Relaxed structures: WPt6Ni

In WPt6Ni, one Pt atom in 24 (next to 8 Pt and 4 W) was replaced by Al, Ir or Au. All runs used one cell of 32 atoms, in which the atoms and the lattice relaxed.

WPt6Ni (P4/mmm), spin-polarized, relaxed in r2SCAN:
{"group": "P4/mmm", "cell": {"a": 3.922, "c": 7.7}, "sites": [["Ni", "1b", 0, 0, 0.5], ["Pt", "1c", 0.5, 0.5, 0], ["Pt", "1d", 0.5, 0.5, 0.5], ["Pt", "4i", 0, 0.5, 0.2481], ["W", "1a", 0, 0, 0]]}

WPt6Ni (P4/mmm), spin-polarized, relaxed in HSE06:
{"group": "P4/mmm", "cell": {"a": 3.93, "c": 7.632}, "sites": [["Ni", "1b", 0, 0, 0.5], ["Pt", "1c", 0.5, 0.5, 0], ["Pt", "1d", 0.5, 0.5, 0.5], ["Pt", "4i", 0, 0.5, 0.2466], ["W", "1a", 0, 0, 0]]}

WPt6Ni (P4/mmm), spin-polarized, relaxed in HISS:
{"group": "P4/mmm", "cell": {"a": 3.918, "c": 7.613}, "sites": [["Ni", "1b", 0, 0, 0.5], ["Pt", "1c", 0.5, 0.5, 0], ["Pt", "1d", 0.5, 0.5, 0.5], ["Pt", "4i", 0, 0.5, 0.2464], ["W", "1a", 0, 0, 0]]}

Al substituting for Pt (next to 8 Pt and 4 W) in WPt6Ni (P4/mmm), 1 in 24, spin-polarized, relaxed in r2SCAN:
{"group": "I4/mmm", "cell": {"a": 7.863, "c": 15.326}, "sites": [["Al", "2a", 0, 0, 0], ["Ni", "8f", 0.25, 0.25, 0.25], ["Pt", "2b", 0, 0, 0.5], ["Pt", "4c", 0, 0.5, 0], ["Pt", "4d", 0, 0.5, 0.25], ["Pt", "4e", 0, 0, 0.2478], ["Pt", "16n", 0, 0.2459, 0.1194], ["Pt", "16n", 0, 0.251, 0.3744], ["W", "8h", 0.2433, 0.2433, 0.5]]}

Al substituting for Pt (next to 8 Pt and 4 W) in WPt6Ni (P4/mmm), 1 in 24, spin-polarized, relaxed in PBEsol:
{"group": "I4/mmm", "cell": {"a": 7.799, "c": 15.265}, "sites": [["Al", "2b", 0, 0, 0.5], ["Ni", "8f", 0.25, 0.25, 0.25], ["Pt", "2a", 0, 0, 0], ["Pt", "4c", 0, 0.5, 0], ["Pt", "4d", 0, 0.5, 0.25], ["Pt", "4e", 0, 0, 0.2516], ["Pt", "16n", 0, 0.2462, 0.3793], ["Pt", "16n", 0, 0.251, 0.1261], ["W", "8h", 0.244, 0.244, 0]]}

Al substituting for Pt (next to 8 Pt and 4 W) in WPt6Ni (P4/mmm), 1 in 24, spin-polarized, relaxed in HSE06:
{"group": "I4/mmm", "cell": {"a": 7.894, "c": 15.165}, "sites": [["Al", "2b", 0, 0, 0.5], ["Ni", "8f", 0.25, 0.25, 0.25], ["Pt", "2a", 0, 0, 0], ["Pt", "4c", 0, 0.5, 0], ["Pt", "4d", 0, 0.5, 0.25], ["Pt", "4e", 0, 0, 0.2522], ["Pt", "16n", 0, 0.2453, 0.3817], ["Pt", "16n", 0, 0.251, 0.1246], ["W", "8h", 0.2425, 0.2425, 0]]}

Ir substituting for Pt (next to 8 Pt and 4 W) in WPt6Ni (P4/mmm), 1 in 24, spin-polarized, relaxed in r2SCAN:
{"group": "I4/mmm", "cell": {"a": 7.83, "c": 15.423}, "sites": [["Ir", "2b", 0, 0, 0.5], ["Ni", "8f", 0.25, 0.25, 0.25], ["Pt", "2a", 0, 0, 0], ["Pt", "4c", 0, 0.5, 0], ["Pt", "4d", 0, 0.5, 0.25], ["Pt", "4e", 0, 0, 0.25], ["Pt", "16n", 0, 0.2497, 0.1242], ["Pt", "16n", 0, 0.2497, 0.3764], ["W", "8h", 0.2479, 0.2479, 0.5]]}

Ir substituting for Pt (next to 8 Pt and 4 W) in WPt6Ni (P4/mmm), 1 in 24, spin-polarized, relaxed in PBEsol:
{"group": "I4/mmm", "cell": {"a": 7.766, "c": 15.368}, "sites": [["Ir", "2a", 0, 0, 0], ["Ni", "8f", 0.25, 0.25, 0.25], ["Pt", "2b", 0, 0, 0.5], ["Pt", "4c", 0, 0.5, 0], ["Pt", "4d", 0, 0.5, 0.25], ["Pt", "4e", 0, 0, 0.2499], ["Pt", "16n", 0, 0.2496, 0.1242], ["Pt", "16n", 0, 0.2497, 0.3752], ["W", "8h", 0.2482, 0.2482, 0]]}

Ir substituting for Pt (next to 8 Pt and 4 W) in WPt6Ni (P4/mmm), 1 in 24, spin-polarized, relaxed in HSE06:
{"group": "I4/mmm", "cell": {"a": 7.847, "c": 15.282}, "sites": [["Ir", "2b", 0, 0, 0.5], ["Ni", "8f", 0.25, 0.25, 0.25], ["Pt", "2a", 0, 0, 0], ["Pt", "4c", 0, 0.5, 0], ["Pt", "4d", 0, 0.5, 0.25], ["Pt", "4e", 0, 0, 0.2501], ["Pt", "16n", 0, 0.2497, 0.1234], ["Pt", "16n", 0, 0.2497, 0.3771], ["W", "8h", 0.2478, 0.2478, 0.5]]}

Ir substituting for Pt (next to 8 Pt and 4 W) in WPt6Ni (P4/mmm), 1 in 24, spin-polarized, relaxed in HISS:
{"group": "I4/mmm", "cell": {"a": 7.833, "c": 15.2}, "sites": [["Ir", "2a", 0, 0, 0], ["Ni", "8f", 0.25, 0.25, 0.25], ["Pt", "2b", 0, 0, 0.5], ["Pt", "4c", 0, 0.5, 0], ["Pt", "4d", 0, 0.5, 0.25], ["Pt", "4e", 0, 0, 0.2499], ["Pt", "16n", 0, 0.2497, 0.1227], ["Pt", "16n", 0, 0.2497, 0.3768], ["W", "8h", 0.2477, 0.2477, 0]]}

Au substituting for Pt (next to 8 Pt and 4 W) in WPt6Ni (P4/mmm), 1 in 24, spin-polarized, relaxed in r2SCAN:
{"group": "I4/mmm", "cell": {"a": 7.861, "c": 15.403}, "sites": [["Au", "2a", 0, 0, 0], ["Ni", "8f", 0.25, 0.25, 0.25], ["Pt", "2b", 0, 0, 0.5], ["Pt", "4c", 0, 0.5, 0], ["Pt", "4d", 0, 0.5, 0.25], ["Pt", "4e", 0, 0, 0.2498], ["Pt", "16n", 0, 0.2503, 0.3759], ["Pt", "16n", 0, 0.2504, 0.1243], ["W", "8h", 0.2468, 0.2468, 0.5]]}

Au substituting for Pt (next to 8 Pt and 4 W) in WPt6Ni (P4/mmm), 1 in 24, spin-polarized, relaxed in PBEsol:
{"group": "I4/mmm", "cell": {"a": 7.794, "c": 15.351}, "sites": [["Au", "2b", 0, 0, 0.5], ["Ni", "8f", 0.25, 0.25, 0.25], ["Pt", "2a", 0, 0, 0], ["Pt", "4c", 0, 0.5, 0], ["Pt", "4d", 0, 0.5, 0.25], ["Pt", "4e", 0, 0, 0.25], ["Pt", "16n", 0, 0.2502, 0.1249], ["Pt", "16n", 0, 0.2505, 0.3749], ["W", "8h", 0.2472, 0.2472, 0]]}

Au substituting for Pt (next to 8 Pt and 4 W) in WPt6Ni (P4/mmm), 1 in 24, spin-polarized, relaxed in HSE06:
{"group": "I4/mmm", "cell": {"a": 7.875, "c": 15.282}, "sites": [["Au", "2a", 0, 0, 0], ["Ni", "8f", 0.25, 0.25, 0.25], ["Pt", "2b", 0, 0, 0.5], ["Pt", "4c", 0, 0.5, 0], ["Pt", "4d", 0, 0.5, 0.25], ["Pt", "4e", 0, 0, 0.2498], ["Pt", "16n", 0, 0.2503, 0.3766], ["Pt", "16n", 0, 0.2504, 0.1234], ["W", "8h", 0.2466, 0.2466, 0.5]]}

Au substituting for Pt (next to 8 Pt and 4 W) in WPt6Ni (P4/mmm), 1 in 24, spin-polarized, relaxed in HISS:
{"group": "I4/mmm", "cell": {"a": 7.861, "c": 15.208}, "sites": [["Au", "2a", 0, 0, 0], ["Ni", "8f", 0.25, 0.25, 0.25], ["Pt", "2b", 0, 0, 0.5], ["Pt", "4c", 0, 0.5, 0], ["Pt", "4d", 0, 0.5, 0.25], ["Pt", "4e", 0, 0, 0.2498], ["Pt", "16n", 0, 0.2503, 0.3767], ["Pt", "16n", 0, 0.2504, 0.1233], ["W", "8h", 0.2464, 0.2464, 0.5]]}
